Relaxed structures: YInN2

Films of YInN2 with (11-20) faces were cut to different thicknesses. Each has the bulk's composition, and bare surfaces. Indices refer to the conventional cell of the ordered crystal (R-3m). On the cubic axes of the simpler crystal in which Y and In aren't told apart, (11-20) is of the type {110}. The in-plane lattice was held at the bulk's, and all atoms relaxed.

The (11-20) surface of YInN2 (R-3m), 3.4 Å film, relaxed in PBE (Quantum ESPRESSO):
8
Lattice="5.7444 -0.0001 0 -2.0615 5.5927 0 0 0 14.7217" pbc="T T F"
Y 2.872 0 6.563
N 0.947 1.487 6.655
N 2.736 4.105 6.655
In -1.031 2.796 6.858
In 0 0 7.864
N 3.766 1.309 8.067
N -0.084 4.284 8.067
Y 1.841 2.796 8.159

The (11-20) surface of YInN2 (R-3m), 5.2 Å film, relaxed in PBE (Quantum ESPRESSO):
12
Lattice="5.7444 -0.0001 0 -2.0615 5.5927 0 0 0 16.4434" pbc="T T F"
Y 2.872 0 6.54
N 0.755 1.463 6.59
In -1.031 2.796 6.578
N 2.928 4.13 6.59
In 0 0 8.222
N 3.631 1.247 8.222
Y 1.841 2.796 8.222
N 0.052 4.346 8.222
Y 2.872 0 9.903
N 0.755 1.463 9.854
In -1.031 2.796 9.865
N 2.928 4.13 9.854

The (11-20) surface of YInN2 (R-3m), 6.9 Å film, relaxed in PBE (Quantum ESPRESSO):
16
Lattice="5.7444 -0.0001 0 -2.0615 5.5927 0 0 0 18.1651" pbc="T T F"
Y 2.872 0 6.504
N 0.874 1.454 6.575
N 2.809 4.139 6.575
In -1.031 2.796 6.715
In 0 0 7.944
N 3.738 1.307 8.087
N -0.055 4.286 8.087
Y 1.841 2.796 8.158
Y 2.872 0 10.007
N 0.975 1.49 10.078
N 2.708 4.103 10.078
In -1.031 2.796 10.221
In 0 0 11.45
N 3.84 1.342 11.59
N -0.157 4.25 11.59
Y 1.841 2.796 11.661
